Relaxed structures: Pt2GeSi

In Pt2GeSi, every Pt atom was replaced by Co or Pd. Each began in the structure of Pt2GeSi, and the atoms and the lattice relaxed within its symmetry.

Co2GeSi (Pmma), spin-polarized, unstable to distortion according to a learned potential, relaxed in PBEsol (VASP):
{"group": "Pmma", "cell": {"a": 4.406, "b": 4.405, "c": 4.839}, "sites": [["Co", "2e", 0.25, 0, 0.1632], ["Co", "2f", 0.25, 0.5, 0.834], ["Ge", "2e", 0.25, 0, 0.6613], ["Si", "2f", 0.25, 0.5, 0.3378]]}

Co2GeSi (Pmma), spin-polarized, unstable to distortion according to a learned potential, relaxed in r2SCAN (VASP) (doubtful):
{"group": "Pmma", "cell": {"a": 4.463, "b": 4.463, "c": 4.815}, "sites": [["Co", "2e", 0.25, 0, 0.8421], ["Co", "2f", 0.25, 0.5, 0.1627], ["Ge", "2e", 0.25, 0, 0.3407], ["Si", "2f", 0.25, 0.5, 0.6609]]}

Pd2GeSi (Pmma), relaxed in PBEsol (VASP):
{"group": "Pmma", "cell": {"a": 4.81, "b": 4.81, "c": 5.073}, "sites": [["Ge", "2e", 0.25, 0, 0.34], ["Pd", "2e", 0.25, 0, 0.8377], ["Pd", "2f", 0.25, 0.5, 0.1639], ["Si", "2f", 0.25, 0.5, 0.6646]]}

Pd2GeSi (Pmma), relaxed in r2SCAN (VASP):
{"group": "Pmma", "cell": {"a": 4.875, "b": 4.877, "c": 5.051}, "sites": [["Ge", "2e", 0.25, 0, 0.3384], ["Pd", "2e", 0.25, 0, 0.8349], ["Pd", "2f", 0.25, 0.5, 0.1655], ["Si", "2f", 0.25, 0.5, 0.6641]]}

Co2GeSi (Pmma), held on the lattice of Pt2GeSi, spin-polarized, relaxed in PBEsol (VASP):
{"group": "Pmma", "cell": {"a": 4.898, "b": 4.902, "c": 5.009}, "sites": [["Co", "2e", 0.25, 0, 0.8305], ["Co", "2f", 0.25, 0.5, 0.1718], ["Ge", "2e", 0.25, 0, 0.3322], ["Si", "2f", 0.25, 0.5, 0.6682]]}

Co2GeSi (Pmma), held on the lattice of Pt2GeSi, spin-polarized, relaxed in r2SCAN (VASP) (doubtful):
{"group": "Pmma", "cell": {"a": 4.951, "b": 4.958, "c": 4.989}, "sites": [["Co", "2e", 0.25, 0, 0.8397], ["Co", "2f", 0.25, 0.5, 0.158], ["Ge", "2e", 0.25, 0, 0.3362], ["Si", "2f", 0.25, 0.5, 0.6641]]}
